Computed properties of Sr4ZnO5 (I4)

This crystal was built from Ca4ZnO5 (I4) by replacing Ca by Sr.

How was it computed?
We optimised the atoms and lattice with plane-wave HSE06 in VASP, keeping the symmetry. For comparison we relaxed it with r2SCAN (VASP), the machine-learned potential MACE-MPA-0 and PBEsol (GPAW).

Computing times, on virtual CPUs of a shared AMD EPYC server
Method | k-points | One run
HSE06 (VASP) | 3×3×3 | not given
PBEsol (GPAW) | 7×7×7 | 2.8 min on 8 CPUs
r2SCAN (VASP) | 7×7×7 | not given
HSE06+BSE (VASP) | 6×6×6 | not given
MACE-MPA-0 | n/a | under 1 s on 1 CPU
One run is the wall time to compute the 10-atom cell from scratch, at fixed geometry with those k-points, plus any analysis of its bands, orbitals and charges, which differs between methods. Semilocal runs correct the energies, forces and stresses of HSE06 (VASP) for a coarse k-mesh, and a single run's time leaves them out. The time of a method with +BSE in its name includes its semilocal bands and screening, but not the run whose gap it borrows.

A machine-learned potential finds that this structure, once disturbed, distorts and gains at least 21 meV per atom. The HSE06 k-mesh is coarse, which can put its gap about 0.05 eV off.

Where are the atoms?
The crystal is tetragonal (I4). Its primitive cell in POSCAR format:
Sr4ZnO5
1.0
-3.9242 3.9242 -2.5866
3.9242 -3.9242 -2.5866
-3.9242 -3.9242 2.5866
O Sr Zn
5 4 1
Direct
0.9366 0.9366 0
0.5864 0.7769 0.3723
0.2141 0.5864 0.8095
0.4046 0.2141 0.6277
0.7769 0.4046 0.1905
0.106 0.2986 0.3984
0.7076 0.106 0.8074
0.9002 0.7076 0.6016
0.2986 0.9002 0.1926
0.5539 0.5539 0

Sr has 6 O at 2.48 to 2.68 Å; Zn has 5 O at 1.98 to 2.34 Å.

What does the calculation predict?
Property | Method and value
Band gap (eV) | HSE06 gives 4.09, r2SCAN gives 3.15, PBEsol gives 2.60
Formation energy (eV/atom) | HSE06 gives −2.440, r2SCAN gives −2.631, MACE-MPA-0 gives −2.502, PBEsol gives −2.425
Volume per atom (Å³) | HSE06 gives 15.93, r2SCAN gives 15.95, MACE-MPA-0 gives 16.31, PBEsol gives 15.64
Harmonic-mean electron mass (m_e) | r2SCAN gives 0.394

In HSE06 the gap is indirect. Excitons were added by the Bethe-Salpeter equation (HSE06+BSE, in VASP), on r2SCAN bands moved rigidly to the gap of HSE06. The equation's k-mesh and limited bands can put its refractive index 5% off, or 10% near the absorption edge. HSE06's gap is often 1 to 3 eV too narrow in a wide-gap crystal, and about 1 eV in a thin film, which puts the excitons too low by as much, and an index up to 15% too high. In HSE06+BSE, the mean refractive index at 589 nm is 2.03.

What is known of its stability?
At 0 K, MACE-MPA-0 finds it unstable, with imaginary vibration at the zone centre (down to 100i cm⁻¹).